Crystal record: Zr6Ag3Al2In (Cmmm)

Zr6Ag3Al2In was modelled from Zr2AgAl (P4/mmm) by replacing 33.3% of the Al by In in an ordered pattern.

How was it computed?
The DFT code relaxed the cell in r2SCAN, with the DFT code's soft PAW datasets, plane waves to 500 eV, Gaussian smearing of 0.1 eV. A copy was also relaxed with the hybrid HSE06 and PBEsol.

Computing times, on virtual CPUs of a shared Intel Xeon server
Method | k-points | One run
r2SCAN | 7×7×4 | 2.6 min on 2 CPUs
PBEsol | 7×7×4 | 3.6 min on 1 CPU
r2SCAN+rVV10 | 7×7×4 | 3 min on 1 CPU
HSE06 | 7×7×4 | 2.3 min on 8 CPUs
HSE03 | 7×7×4 | 2.1 min on 8 CPUs
One run is the wall time to compute the 12-atom cell from scratch, at fixed geometry with those k-points, plus any analysis of its bands, orbitals and charges, which differs between methods.

HSE06 tends to make a metal's bands too wide and its moments too large, so a GGA is often nearer to measurement. The density of states is a broadened average over interpolated bands, and can be 20% or more from the value at the Fermi level itself.

Where are the atoms?
data_Zr6Ag3Al2In
_symmetry_space_group_name_H-M 'Cmmm'
_symmetry_Int_Tables_number 65
_cell_length_a 4.363
_cell_length_b 13.101
_cell_length_c 8.34
_cell_angle_alpha 90
_cell_angle_beta 90
_cell_angle_gamma 90
loop_
_atom_site_label
_atom_site_fract_x
_atom_site_fract_y
_atom_site_fract_z
In1 0 0.5 0.5
Al1 0 0.17 0.5
Zr1 0 0 0.2485
Zr2 0 0.3319 0.2513
Ag1 0 0.5 0
Ag2 0 0.1669 0

What does the calculation predict?
Property | r2SCAN | HSE06 | PBEsol
Formation energy (eV/atom) | −0.263 | −0.234 | −0.281
Volume per atom (Å³) | 19.86 | 19.89 | 19.26
Bulk modulus (GPa) | n/a | n/a | 113
Density of states within 0.4 eV of E_F (states/eV per atom) | 0.73 | 0.64 | 0.74

It has no band gap in r2SCAN, and the states at the Fermi level are mainly Zr d. It has none in HSE06 or HSE03 either.

What is known of its stability?
At 0 K, r2SCAN finds no imaginary vibration at the zone centre. Its r2SCAN energy of mixing from Zr2AgAl and Zr2AgIn in the P4/mmm structure is +9 meV/atom.